Relaxed structures: Au3Cu3Ga

Films of Au3Cu3Ga were cut with (0001) or (10-10) faces. Each has the bulk's composition, and bare surfaces. Indices refer to the conventional cell of the ordered crystal (P63/m). The in-plane lattice was held at the bulk's, and all atoms relaxed.

Au3Cu3Ga (P63/m), relaxed in PBEsol (VASP):
{"group": "P6_3/m", "cell": {"a": 7.195, "c": 4.496}, "sites": [["Au", "6h", 0.0566, 0.2609, 0.75], ["Cu", "6h", 0.1095, 0.4859, 0.25], ["Ga", "2d", "1/3", "2/3", 0.75]]}

The (0001) surface of Au3Cu3Ga (P63/m), 11.2 Å film, relaxed in r2SCAN (VASP):
35
Lattice="7.2526 0 0 -3.6263 6.2809 0 0 0 21.993" pbc="T T F"
Au -0.525 1.626 6.369
Au 2.48 5.013 6.369
Au -1.956 5.922 6.369
Ga 0 4.187 6.478
Cu 4.107 0.675 6.568
Cu 2.157 2.387 6.568
Cu 4.615 3.219 6.568
Au 5.575 0.36 8.729
Au 1.151 1.273 8.729
Cu -0.953 3.059 8.732
Cu 1.453 3.926 8.732
Au 4.153 4.648 8.729
Cu -0.5 5.576 8.732
Ga 3.626 2.094 8.758
Cu 4.133 0.705 10.996
Au -0.541 1.657 10.996
Cu 2.17 2.349 10.996
Cu 4.575 3.227 10.996
Ga 0 4.187 10.996
Au 2.462 4.984 10.996
Au -1.921 5.921 10.996
Ga 3.626 2.094 13.235
Au 5.575 0.36 13.264
Au 1.151 1.273 13.264
Cu -0.953 3.059 13.261
Cu 1.453 3.926 13.261
Au 4.153 4.648 13.264
Cu -0.5 5.576 13.261
Cu 4.107 0.675 15.425
Cu 2.157 2.387 15.425
Cu 4.615 3.219 15.425
Ga 0 4.187 15.515
Au -0.525 1.626 15.624
Au 2.48 5.013 15.624
Au -1.956 5.922 15.624

The (0001) surface of Au3Cu3Ga (P63/m), 11.2 Å film, relaxed in PBEsol (VASP):
35
Lattice="7.195 0 0 -3.5975 6.2311 0 0 0 21.993" pbc="T T F"
Au -0.526 1.598 6.418
Au 2.477 4.976 6.418
Au -1.95 5.888 6.418
Ga 0 4.154 6.504
Cu 4.077 0.662 6.595
Cu 2.133 2.369 6.595
Cu 4.583 3.2 6.595
Au 5.538 0.345 8.743
Au 1.127 1.263 8.743
Cu -0.955 3.027 8.75
Cu 1.454 3.891 8.75
Au 4.127 4.623 8.743
Cu -0.499 5.545 8.75
Ga 3.598 2.077 8.782
Cu 4.098 0.683 10.996
Au -0.54 1.624 10.996
Cu 2.14 2.34 10.996
Cu 4.554 3.208 10.996
Ga 0 4.154 10.996
Au 2.461 4.951 10.996
Au -1.921 5.887 10.996
Au 5.538 0.345 13.249
Au 1.127 1.263 13.249
Ga 3.598 2.077 13.211
Cu -0.955 3.027 13.243
Cu 1.454 3.891 13.243
Au 4.127 4.623 13.249
Cu -0.499 5.545 13.243
Cu 4.077 0.662 15.398
Cu 2.133 2.369 15.398
Cu 4.583 3.2 15.398
Ga 0 4.154 15.489
Au -0.526 1.598 15.575
Au 2.477 4.976 15.575
Au -1.95 5.888 15.575

The (10-10) surface of Au3Cu3Ga (P63/m), 12.5 Å film, relaxed in r2SCAN (VASP):
28
Lattice="7.2526 0 0 0 4.5282 0 0 0 24.7571" pbc="T T F"
Au 5.594 1.132 6.613
Cu 4.265 3.396 6.988
Au 1.129 1.132 7.376
Au 6.806 3.396 7.72
Ga 3.536 1.132 8.066
Cu 2.2 3.396 8.373
Cu 6.363 1.132 9.196
Cu 4.644 3.396 9.396
Cu 1.485 1.132 10.024
Ga -0.001 3.396 10.309
Au 4.168 1.132 10.63
Au 2.467 3.396 11.07
Cu 6.757 1.132 11.702
Au 5.289 3.396 12.041
Au 1.964 1.132 12.716
Cu 0.495 3.396 13.055
Au 4.786 1.132 13.687
Au 3.085 3.396 14.127
Ga 0.001 1.132 14.448
Cu 5.767 3.396 14.733
Cu 2.609 1.132 15.361
Cu 0.889 3.396 15.561
Cu 5.053 1.132 16.384
Ga 3.716 3.396 16.691
Au 0.447 1.132 17.037
Au 6.123 3.396 17.381
Cu 2.988 1.132 17.769
Au 1.659 3.396 18.144

The (10-10) surface of Au3Cu3Ga (P63/m), 12.5 Å film, relaxed in PBEsol (VASP):
28
Lattice="7.195 0 0 0 4.4963 0 0 0 24.7571" pbc="T T F"
Au 5.541 1.124 6.651
Cu 4.212 3.372 7.022
Au 1.106 1.124 7.42
Au 6.744 3.372 7.719
Ga 3.507 1.124 8.128
Cu 2.158 3.372 8.431
Cu 6.291 1.124 9.213
Cu 4.624 3.372 9.425
Cu 1.48 1.124 10.034
Ga 0.002 3.372 10.312
Au 4.14 1.124 10.68
Au 2.466 3.372 11.091
Cu 6.699 1.124 11.716
Au 5.247 3.372 12.056
Au 1.948 1.124 12.701
Cu 0.496 3.372 13.041
Au 4.729 1.124 13.666
Au 3.055 3.372 14.077
Ga 7.193 1.124 14.445
Cu 5.715 3.372 14.723
Cu 2.571 1.124 15.332
Cu 0.904 3.372 15.544
Cu 5.037 1.124 16.326
Ga 3.688 3.372 16.629
Au 0.451 1.124 17.038
Au 6.089 3.372 17.337
Cu 2.983 1.124 17.735
Au 1.654 3.372 18.106
